Relaxed structures: MgZnO2

One point defect at a time was put into MgZnO2: O vacancy (next to 6 Zn); Mg vacancy; Mg-on-Zn antisite. The perfect cell has 32 atoms. Its lattice was held, and the atoms relaxed.

A neutral O vacancy (next to 6 Zn) in MgZnO2 (R-3m), 32-atom cell, relaxed in PBE (VASP):
31
Lattice="-3.0373 5.2607 0 -6.0745 0 0 3.0373 -1.7536 9.9084" pbc="T T T"
O -1.531 2.617 0.005
O -6.083 5.254 0.001
O -3.053 5.254 0.005
Mg -6.09 1.742 1.225
Mg -3.039 1.745 1.221
Mg -7.608 4.374 1.211
Mg -4.562 4.386 1.223
O -4.561 0.858 2.422
O -1.51 0.881 2.432
O -6.092 3.509 2.42
O -3.059 3.493 2.405
Zn -2.999 0.022 3.657
Zn 0.082 -0.05 3.75
Zn -4.564 2.628 3.701
Zn -1.52 2.699 3.73
O -0.048 1.734 4.944
O -4.669 4.362 4.949
O -3.113 1.679 4.951
Zn -2.686 3.705 5.96
Zn -1.538 0.864 6.215
Zn -4.546 0.94 6.253
Zn -6.006 3.479 6.258
O -3.053 -0.011 7.492
O -0.012 -0.017 7.476
O -4.607 2.597 7.529
O -1.538 2.628 7.474
Mg -1.519 -0.904 8.665
Mg 1.506 -0.885 8.684
Mg -0.018 1.741 8.694
Mg -3.059 1.764 8.665
O -1.532 0.868 9.903

A neutral Mg vacancy in MgZnO2 (R-3m), 32-atom cell, spin-polarized, relaxed in PBE (VASP):
{"group": "R3m", "cell": {"a": 6.075, "c": 29.725}, "sites": [["Mg", "3a", 0, 0, 0.376], ["Mg", "9b", 0.0078, 0.5039, 0.3716], ["Mg", "9b", 0.1681, 0.3362, 0.9598], ["O", "3a", 0, 0, 0.2517], ["O", "3a", 0, 0, 0.5003], ["O", "3a", 0, 0, 0.7482], ["O", "3a", 0, 0, 0.9996], ["O", "9b", 0.003, 0.5015, 0.7494], ["O", "9b", 0.0173, 0.5086, 0.0023], ["O", "9b", 0.1672, 0.3344, 0.8329], ["O", "9b", 0.1776, 0.3553, 0.5814], ["Zn", "3a", 0, 0, 0.1239], ["Zn", "3a", 0, 0, 0.874], ["Zn", "9b", 0.0008, 0.5004, 0.1238], ["Zn", "9b", 0.1709, 0.3418, 0.2124]]}

A neutral Mg-on-Zn antisite in MgZnO2 (R-3m), 32-atom cell, relaxed in PBE (VASP):
{"group": "R3m", "cell": {"a": 6.075, "c": 29.725}, "sites": [["Mg", "3a", 0, 0, 0.1248], ["Mg", "3a", 0, 0, 0.3753], ["Mg", "3a", 0, 0, 0.8745], ["Mg", "9b", 0.1667, 0.3334, 0.2078], ["Mg", "9b", 0.1667, 0.3334, 0.459], ["O", "3a", 0, 0, 0.2478], ["O", "3a", 0, 0, 0.5001], ["O", "3a", 0, 0, 0.7523], ["O", "3a", 0, 0, 0.9999], ["O", "9b", 0.0002, 0.5001, 0.248], ["O", "9b", 0.0033, 0.5017, 0.0005], ["O", "9b", 0.1668, 0.3336, 0.8332], ["O", "9b", 0.1689, 0.3378, 0.0849], ["Zn", "3a", 0, 0, 0.6251], ["Zn", "9b", 0.0003, 0.5002, 0.6241], ["Zn", "9b", 0.1667, 0.3333, 0.7092]]}
